Relaxed structures: InNbS4

Hydrostatic pressure was applied to InNbS4. The atoms and the lattice relaxed at each pressure.

InNbS4 (Cmmm), unstable to distortion according to a learned potential, relaxed in PBE (VASP):
{"group": "Cmmm", "cell": {"a": 8.423, "b": 9.008, "c": 3.646}, "sites": [["In", "2a", 0, 0, 0], ["Nb", "2c", 0, 0.5, 0.5], ["S", "4h", 0.2074, 0, 0.5], ["S", "4i", 0, 0.317, 0]]}

InNbS4 (Cmmm), at 2 GPa, relaxed in PBE (VASP):
{"group": "Cmmm", "cell": {"a": 8.366, "b": 8.819, "c": 3.626}, "sites": [["In", "2a", 0, 0, 0], ["Nb", "2c", 0, 0.5, 0.5], ["S", "4h", 0.2083, 0, 0.5], ["S", "4i", 0, 0.3134, 0]]}

InNbS4 (Cmmm), at 4 GPa, relaxed in PBE (VASP):
{"group": "Cmmm", "cell": {"a": 8.316, "b": 8.694, "c": 3.607}, "sites": [["In", "2a", 0, 0, 0], ["Nb", "2c", 0, 0.5, 0.5], ["S", "4h", 0.2088, 0, 0.5], ["S", "4i", 0, 0.3111, 0]]}

InNbS4 (Cmmm), at 6 GPa, relaxed in PBE (VASP):
{"group": "Cmmm", "cell": {"a": 8.27, "b": 8.597, "c": 3.587}, "sites": [["In", "2a", 0, 0, 0], ["Nb", "2c", 0, 0.5, 0.5], ["S", "4h", 0.2092, 0, 0.5], ["S", "4i", 0, 0.3094, 0]]}

InNbS4 (Cmmm), at 8 GPa, relaxed in PBE (VASP):
{"group": "Cmmm", "cell": {"a": 8.229, "b": 8.517, "c": 3.568}, "sites": [["In", "2a", 0, 0, 0], ["Nb", "2c", 0, 0.5, 0.5], ["S", "4h", 0.2095, 0, 0.5], ["S", "4i", 0, 0.308, 0]]}
